Cd3MgS2Se2 (P3m1)

Cd3MgS2Se2 was modelled from Cd3ZnS2Se2 (P3m1; itself made from CdS by substitution) by replacing Zn by Mg.

GPAW relaxed the cell in PBE, with GPAW's PBE PAW data sets, plane waves to 550 eV, Gaussian smearing of 0.02 eV. That geometry also served for the hybrid HSE06 (VASP) and SCAN (GPAW). A copy was also relaxed with the machine-learned potential MACE-MPA-0.

Computing times, on virtual CPUs of a shared server
Method | k-points | One run
PBE (GPAW) | 7×7×2 | 2.1 min on 2 CPUs
SCAN (GPAW) | 7×7×2 | 3.7 min on 2 CPUs
HSE06 (VASP) | 4×4×1 | not given
MACE-MPA-0 | n/a | under 1 s on 1 CPU
One run is the wall time to compute the 8-atom cell from scratch, at fixed geometry with those k-points, plus any analysis of its bands, orbitals and charges, which differs between methods.

The formation energy's elemental references include the S8 molecule.

The crystal is trigonal (P3m1). Its primitive cell in extended XYZ format, in Å:
8
Lattice="2.1247 -3.6801 0 -4.2494 0 0 0 0 -13.8278" pbc="T T T"
S 0 -2.453 -7.705
S -2.125 -1.227 -4.337
Mg -2.125 -1.227 -0.029
Se -2.125 -1.227 -11.255
Se 0 -2.453 -0.853
Cd 0 -2.453 -10.267
Cd 0 -2.453 -3.532
Cd -2.125 -1.227 -6.906

Mg has 4 Se at 2.59 to 2.60 Å.

Property | Method and value
Band gap (eV) | PBE gives 1.04, HSE06 gives 2.02, SCAN gives 1.43
Formation energy (eV/atom) | PBE gives −0.798, MACE-MPA-0 gives −0.793
Volume per atom (Å³) | PBE gives 27.03, MACE-MPA-0 gives 27.50
Bulk modulus (GPa) | MACE-MPA-0 gives 46
Harmonic-mean electron mass (m_e) | SCAN gives 0.156
Harmonic-mean hole mass (m_e) | SCAN gives 0.43
Shear modulus (GPa) | MACE-MPA-0 gives 15
Highest TO phonon at Γ (cm⁻¹) | PBE gives 296, MACE-MPA-0 gives 289

In PBE the gap is direct; the valence edge is mainly Se p; the conduction edge is mainly Cd s and S s.

At 0 K, PBE finds no imaginary vibration at the zone centre.